Crystal record: BaLaZr2O6 (Fm-3m)

This crystal was modelled from BaFeO3 (Pm-3m) by replacing 50% of the Ba by La in an ordered pattern, then replacing Fe by Zr.

How was it computed?
LDA: plane-wave DFT, gave the structure
SevenNet-0: machine-learned potential, relaxed for itself
r2SCAN: meta-GGA DFT, relaxed for itself

Computing times, on virtual CPUs of a shared Intel Xeon (Granite Rapids) server
Method | k-points | One run
LDA | 8×8×8 | 12 s on 1 CPU
r2SCAN | 8×8×8 | 25 s on 1 CPU
SevenNet-0 | n/a | 1 s on 1 CPU
One run is the wall time to compute the 10-atom cell from scratch, at fixed geometry with those k-points, plus any analysis of its bands, orbitals and charges, which differs between methods.

A machine-learned potential finds that this structure, once disturbed, distorts and gains at least 47 meV per atom. The density of states is a broadened average over interpolated bands, and can be 20% or more from the value at the Fermi level itself. The orbitals' densities at the program's own Fermi level add up to more than the LDA density of states. Two such values in three are over 10% too low, and some by half.

Where are the atoms?
The crystal is cubic (Fm-3m). Its primitive cell in POSCAR format:
BaLaZr2O6
1.0
4.1217 2.9145 2.9145
4.1217 -2.9145 -2.9145
0 5.829 0
O Zr La Ba
6 2 1 1
Direct
0.5 0 0
0 0.5 0
0 0.5 0.5
0.5 0 0.5
0 0 0.5
0.5 0.5 0.5
0.25 0.25 0.5
0.75 0.75 0.5
0 0 0
0.5 0.5 0

What is known of its stability?
At 0 K, LDA finds it unstable, with imaginary vibration at the zone centre (down to 184i cm⁻¹).

What does the calculation predict?
Property | LDA | SevenNet-0 | r2SCAN
Formation energy (eV/atom) | −3.535 | n/a | −3.463
Volume per atom (Å³) | 14.00 | 15.07 | 14.61
Bulk modulus (GPa) | 182 | 146 | 169
Density of states at E_F (states/eV per atom) | 0.38 | n/a | 0.40
Shear modulus (GPa) | 58 | 60 | 57
Debye temperature from elasticity (K) | 414 | 424 | 411
Highest phonon at Γ (cm⁻¹) | 812 | 734 | n/a

It has no band gap in LDA, and the states at the Fermi level are mainly La f and Zr d.